Relaxed structures: Hf3GaN2

One point defect at a time was put into Hf3GaN2: C interstitial; B interstitial. The perfect cell has 48 atoms. Its lattice was held, and the atoms relaxed.

A neutral C interstitial in Hf3GaN2 (P63/mmc), 48-atom cell, relaxed in r2SCAN:
{"group": "P3m1", "cell": {"a": 6.363, "c": 19.28}, "sites": [["C", "1a", 0, 0, 0.7068], ["Ga", "1b", "1/3", "2/3", 0.2496], ["Ga", "1b", "1/3", "2/3", 0.751], ["Ga", "3d", 0.3341, 0.1671, 0.2495], ["Ga", "3d", 0.3519, 0.176, 0.7503], ["Hf", "1a", 0, 0, 0.1359], ["Hf", "1a", 0, 0, 0.3633], ["Hf", "1b", "1/3", "2/3", 0.0019], ["Hf", "1b", "1/3", "2/3", 0.499], ["Hf", "1c", "2/3", "1/3", 0.6343], ["Hf", "1c", "2/3", "1/3", 0.8633], ["Hf", "3d", 0.0008, 0.5004, 0.136], ["Hf", "3d", 0.1635, 0.327, 0.6374], ["Hf", "3d", 0.167, 0.3341, 0.865], ["Hf", "3d", 0.3337, 0.1668, 0.4979], ["Hf", "3d", 0.3337, 0.1668, 0.0002], ["Hf", "3d", 0.5002, 0.0004, 0.3632], ["N", "1a", 0, 0, 0.5622], ["N", "1a", 0, 0, 0.9344], ["N", "1c", "2/3", "1/3", 0.0672], ["N", "1c", "2/3", "1/3", 0.4322], ["N", "3d", 0.0002, 0.5001, 0.565], ["N", "3d", 0.002, 0.501, 0.9337], ["N", "3d", 0.166, 0.332, 0.0668], ["N", "3d", 0.1673, 0.3347, 0.4319]]}

A neutral C interstitial in Hf3GaN2 (P63/mmc), 48-atom cell, relaxed in PBEsol:
{"group": "P3m1", "cell": {"a": 6.331, "c": 19.156}, "sites": [["C", "1a", 0, 0, 0.7084], ["Ga", "1b", "1/3", "2/3", 0.2496], ["Ga", "1b", "1/3", "2/3", 0.7505], ["Ga", "3d", 0.3337, 0.1668, 0.2495], ["Ga", "3d", 0.3536, 0.1768, 0.7506], ["Hf", "1a", 0, 0, 0.1353], ["Hf", "1a", 0, 0, 0.364], ["Hf", "1b", "1/3", "2/3", 0.0015], ["Hf", "1b", "1/3", "2/3", 0.4992], ["Hf", "1c", "2/3", "1/3", 0.6332], ["Hf", "1c", "2/3", "1/3", 0.8642], ["Hf", "3d", 0.0006, 0.5003, 0.1354], ["Hf", "3d", 0.1637, 0.3274, 0.6366], ["Hf", "3d", 0.1671, 0.3341, 0.8653], ["Hf", "3d", 0.3336, 0.1668, 0.0002], ["Hf", "3d", 0.3338, 0.1669, 0.4979], ["Hf", "3d", 0.5002, 0.0004, 0.3639], ["N", "1a", 0, 0, 0.5631], ["N", "1a", 0, 0, 0.9332], ["N", "1c", "2/3", "1/3", 0.068], ["N", "1c", "2/3", "1/3", 0.4313], ["N", "3d", 0.0002, 0.5001, 0.5661], ["N", "3d", 0.0019, 0.501, 0.9329], ["N", "3d", 0.1662, 0.3323, 0.0677], ["N", "3d", 0.1674, 0.3347, 0.431]]}

A neutral B interstitial in Hf3GaN2 (P63/mmc), 48-atom cell, relaxed in r2SCAN:
{"group": "P-6m2", "cell": {"a": 6.363, "c": 19.28}, "sites": [["B", "1b", 0, 0, 0.5], ["Ga", "1c", "1/3", "2/3", 0], ["Ga", "1d", "1/3", "2/3", 0.5], ["Ga", "3j", 0.3331, 0.1666, 0], ["Ga", "3k", 0.386, 0.193, 0.5], ["Hf", "2g", 0, 0, 0.1152], ["Hf", "2h", "1/3", "2/3", 0.251], ["Hf", "2i", "2/3", "1/3", 0.3813], ["Hf", "6n", 0.0001, 0.5001, 0.1149], ["Hf", "6n", 0.1631, 0.3262, 0.3912], ["Hf", "6n", 0.3324, 0.1662, 0.2499], ["N", "2g", 0, 0, 0.3176], ["N", "2i", "2/3", "1/3", 0.1844], ["N", "6n", 0.0052, 0.5026, 0.3177], ["N", "6n", 0.1666, 0.3332, 0.1841]]}

A neutral B interstitial in Hf3GaN2 (P63/mmc), 48-atom cell, relaxed in PBEsol:
{"group": "P-6m2", "cell": {"a": 6.331, "c": 19.156}, "sites": [["B", "1b", 0, 0, 0.5], ["Ga", "1c", "1/3", "2/3", 0], ["Ga", "1d", "1/3", "2/3", 0.5], ["Ga", "3j", 0.333, 0.1665, 0], ["Ga", "3k", 0.3854, 0.1927, 0.5], ["Hf", "2g", 0, 0, 0.1158], ["Hf", "2h", "1/3", "2/3", 0.2511], ["Hf", "2i", "2/3", "1/3", 0.381], ["Hf", "6n", 0.0002, 0.5001, 0.1155], ["Hf", "6n", 0.1633, 0.3266, 0.3906], ["Hf", "6n", 0.3324, 0.1662, 0.2501], ["N", "2g", 0, 0, 0.3185], ["N", "2i", "2/3", "1/3", 0.1834], ["N", "6n", 0.0056, 0.5028, 0.3187], ["N", "6n", 0.1666, 0.3332, 0.1832]]}
